Relaxed structures: MoF6

In MoF6, every F atom was replaced by H, Cl or Br. Each began in the structure of MoF6, and the atoms and the lattice relaxed within its symmetry.

MoF6 (Im-3m), unstable to distortion according to a learned potential, relaxed in r2SCAN+rVV10 (VASP):
{"group": "Im-3m", "cell": {"a": 6.262}, "sites": [["F", "12e", 0, 0, 0.293], ["Mo", "2a", 0, 0, 0]]}

MoF6 (Im-3m), unstable to distortion according to a learned potential, relaxed in rev-vdW-DF2 (VASP):
{"group": "Im-3m", "cell": {"a": 6.375}, "sites": [["F", "12e", 0, 0, 0.2895], ["Mo", "2a", 0, 0, 0]]}

MoF6 (Im-3m), unstable to distortion according to a learned potential, relaxed in LDA (GPAW):
{"group": "Im-3m", "cell": {"a": 6.15}, "sites": [["F", "12e", 0, 0, 0.2935], ["Mo", "2a", 0, 0, 0]]}

MoH6 (Im-3m), unstable to distortion according to a learned potential, relaxed in r2SCAN+rVV10 (VASP):
{"group": "Im-3m", "cell": {"a": 4.545}, "sites": [["H", "12e", 0, 0, 0.4057], ["Mo", "2a", 0, 0, 0]]}

MoH6 (Im-3m), unstable to distortion according to a learned potential, relaxed in rev-vdW-DF2 (VASP):
{"group": "Im-3m", "cell": {"a": 4.582}, "sites": [["H", "12e", 0, 0, 0.4059], ["Mo", "2a", 0, 0, 0]]}

MoH6 (Im-3m), unstable to distortion according to a learned potential, relaxed in LDA (GPAW):
{"group": "Im-3m", "cell": {"a": 4.499}, "sites": [["H", "12e", 0, 0, 0.4028], ["Mo", "2a", 0, 0, 0]]}

MoCl6 (Im-3m), unstable to distortion according to a learned potential, relaxed in r2SCAN+rVV10 (VASP):
{"group": "Im-3m", "cell": {"a": 7.799}, "sites": [["Cl", "12e", 0, 0, 0.2937], ["Mo", "2a", 0, 0, 0]]}

MoCl6 (Im-3m), unstable to distortion according to a learned potential, relaxed in rev-vdW-DF2 (VASP):
{"group": "Im-3m", "cell": {"a": 7.807}, "sites": [["Cl", "12e", 0, 0, 0.2944], ["Mo", "2a", 0, 0, 0]]}

MoCl6 (Im-3m), unstable to distortion according to a learned potential, relaxed in LDA (GPAW):
{"group": "Im-3m", "cell": {"a": 7.582}, "sites": [["Cl", "12e", 0, 0, 0.2993], ["Mo", "2a", 0, 0, 0]]}

MoBr6 (Im-3m), unstable to distortion according to a learned potential, relaxed in r2SCAN+rVV10 (VASP):
{"group": "Im-3m", "cell": {"a": 8.274}, "sites": [["Br", "12e", 0, 0, 0.2972], ["Mo", "2a", 0, 0, 0]]}

MoBr6 (Im-3m), unstable to distortion according to a learned potential, relaxed in rev-vdW-DF2 (VASP):
{"group": "Im-3m", "cell": {"a": 8.277}, "sites": [["Br", "12e", 0, 0, 0.2983], ["Mo", "2a", 0, 0, 0]]}

MoBr6 (Im-3m), unstable to distortion according to a learned potential, relaxed in LDA (GPAW):
{"group": "Im-3m", "cell": {"a": 8.039}, "sites": [["Br", "12e", 0, 0, 0.3029], ["Mo", "2a", 0, 0, 0]]}
